Relaxed structures: Ga2AlPAs2

In Ga2AlPAs2, every As atom was replaced by N or Sb. Each began in the structure of Ga2AlPAs2, and the atoms and the lattice relaxed within its symmetry.

Ga2AlPN2 (I-4m2), relaxed in PBEsol (VASP):
{"group": "I-4m2", "cell": {"a": 3.41, "c": 13.92}, "sites": [["Al", "2b", 0, 0, 0.5], ["Ga", "4e", 0, 0, 0.1429], ["N", "4f", 0, 0.5, 0.066], ["P", "2d", 0, 0.5, 0.75]]}

Ga2AlPSb2 (I-4m2), relaxed in PBE+D4 (CP2K):
{"group": "I-4m2", "cell": {"a": 4.182, "c": 17.757}, "sites": [["Al", "2b", 0, 0, 0.5], ["Ga", "4e", 0, 0, 0.1788], ["P", "2d", 0, 0.5, 0.75], ["Sb", "4f", 0, 0.5, 0.0894]]}

Ga2AlPSb2 (I-4m2), held on the lattice of Ga2AlPAs2, relaxed in PBEsol (VASP):
{"group": "I-4m2", "cell": {"a": 3.958, "c": 16.769}, "sites": [["Al", "2b", 0, 0, 0.5], ["Ga", "4e", 0, 0, 0.1803], ["P", "2d", 0, 0.5, 0.75], ["Sb", "4f", 0, 0.5, 0.0907]]}
